Hexagonal Mn3Pd9B5 from first principles

The starting structure is that of Pt9Cu3B5 (P-62m), with Cu replaced by Mn, and Pt replaced by Pd.

Method
VASP relaxed the atoms and the lattice in PBE, with PBE PAW potentials (B, Mn_pv, Pd), a 520 eV cutoff, Gaussian smearing of 0.1 eV and 4×4×9 k-points along the computed cell's own vectors. The spins are collinear and spin–orbit coupling is left out, so no moment has an orbital part. An atom's moment is the part within a sphere round it, so the atoms' moments needn't add up to the cell's. In a test, such moments on V to Ni lay typically 0.2 to 0.4 μB from measured ordered moments. In a test, a search of spin orders like the one below ended with antiparallel spins for three in four known antiferromagnets, and with parallel ones for seven in eight ferromagnets.

Computing times, on virtual CPUs of a shared Intel Xeon server
Method | k-points | Work | Runs | Total CPU time
PBE (VASP) | 4×4×9 | 1 cell of 17 atoms, relaxed | 6 | 81 min
A total includes any relaxation, mostly from another method's geometry, and further runs for band edges, spin states, other properties or references, whose cells and meshes can differ.

The PBE formation energy is against the pure elements, each relaxed by the same method, and has no fitted corrections. In a test on known compounds, such values lay typically 0.05 eV per atom from measured enthalpies, and over 0.18 in one case of ten. It doesn't show whether the crystal is stable against other compounds.

Structure
The crystal is hexagonal (P-62m). Its 17-atom cell in POSCAR format:
Mn3Pd9B5
1.0
9.0239 0 0
-4.512 7.8149 0
0 0 3.0479
B Mn Pd
5 3 9
Direct
0.8154 0 0.5
0 0.8154 0.5
0.1846 0.1846 0.5
0.6667 0.3333 0
0.3333 0.6667 0
0.4717 0 0
0 0.4717 0
0.5283 0.5283 0
0.7945 0.5416 0.5
0.4584 0.2529 0.5
0.7471 0.2055 0.5
0.2529 0.4584 0.5
0.2055 0.7471 0.5
0.5416 0.7945 0.5
0.1768 0 0
0 0.1768 0
0.8232 0.8232 0

Spin moments in μB, in the same order of atoms:
PBE: −0.01 −0.01 0.00 −0.02 −0.02 3.93 3.93 −3.94 0.00 −0.01 0.08 −0.01 0.08 0.00 0.03 0.03 −0.05

Results
Net spin moment of the 17-atom cell: PBE gives 4.17 μB
Formation energy: PBE gives −0.122 eV/atom
Volume: PBE gives 12.64 Å³ per atom

In PBE the state given has antiparallel spins that don't cancel, and no gap or one of under 0.1 eV. Its spins started with sizes of 4 μB on Mn. The crystal was first relaxed from a start with parallel spins, and one other pattern of signs was then tried at that geometry. That lay 43 meV per atom of Mn below the first state, so it was relaxed in its turn and is the one given. The first had parallel spins, with a net moment of 12.65 μB for this cell. An order that wasn't tried may lie lower. The relaxation kept the symmetry of the atoms and their starting spins. Any distortions of under 0.02 Å were then averaged out.